Crystal record: Al3P2As (C2/c)

Al3P2As was modelled from In3P2As (Immm; itself made from InP by substitution) by replacing In by Al, then rearranging the P and As atoms into a pattern of space group C2/c.

The geometry is from r2SCAN (VASP, 450 eV cutoff) under symmetry constraints. Values from PBEsol (GPAW), the machine-learned potential PET-MAD-S 1.6 and BEEF-vdW (VASP) follow a separate relaxation.

Computing times, on virtual CPUs of a shared Intel Xeon server
Method | k-points | One run
r2SCAN (VASP) | 5×6×6 | not given
r2SCAN (GPAW) | 5×6×6 | 3.9 min on 4 CPUs
PBEsol (GPAW) | 5×6×6 | 2.8 min on 2 CPUs
BEEF-vdW (VASP) | 5×6×6 | not given
LAK (VASP) | 5×6×6 | not given
HSE06 (VASP) | 6×6×6 | not given
HSE03 (VASP) | 6×6×6 | not given
PET-MAD-S 1.6 | n/a | under 1 s on 1 CPU
One run is the wall time to compute the 12-atom cell from scratch, at fixed geometry with those k-points, plus any analysis of its bands, orbitals and charges, which differs between methods. HSE06 (VASP) takes its exact exchange from every second k-point along each axis. HSE03 (VASP) takes its exact exchange from every second k-point along each axis.

The formation energy's elemental references include orthorhombic P. BEEF-vdW is a GGA with nonlocal correlation for dispersion forces, fitted with surface chemistry in mind. The density of states is a broadened average over interpolated bands, and can be 20% or more from the value at the Fermi level itself.

Method | Formation energy (eV/atom) | Volume per atom (Å³) | Bulk modulus (GPa) | Density of states within 0.4 eV of E_F (states/eV per atom)
r2SCAN | −0.334 | 16.72 | n/a | 0.29
PBEsol | −0.320 | 16.69 | n/a | 0.34
PET-MAD-S 1.6 | −0.348 | 16.87 | 97 | n/a
BEEF-vdW | −0.259 | 17.01 | n/a | 0.34

It has no band gap in r2SCAN, and the states at the Fermi level are mainly P p and As p. It has none in HSE06 or HSE03 either. RPA@r2SCAN in the program VASP has no result, as it didn't converge within the allowed steps.

At 0 K, PET-MAD-S 1.6 finds no imaginary vibration at the zone centre.

The crystal is monoclinic, C2/c (No. 15), with a = 6.292 Å, b = 10.854 Å, c = 6.241 Å, β = 109.7°. Its sites are P 4e (0, 0.7492, 1/4), 4e (0, 0.0824, 1/4); As 4e (0, 0.4180, 1/4); Al 8f (0.265, 0.4117, 0.000), 4d (1/4, 3/4, 0).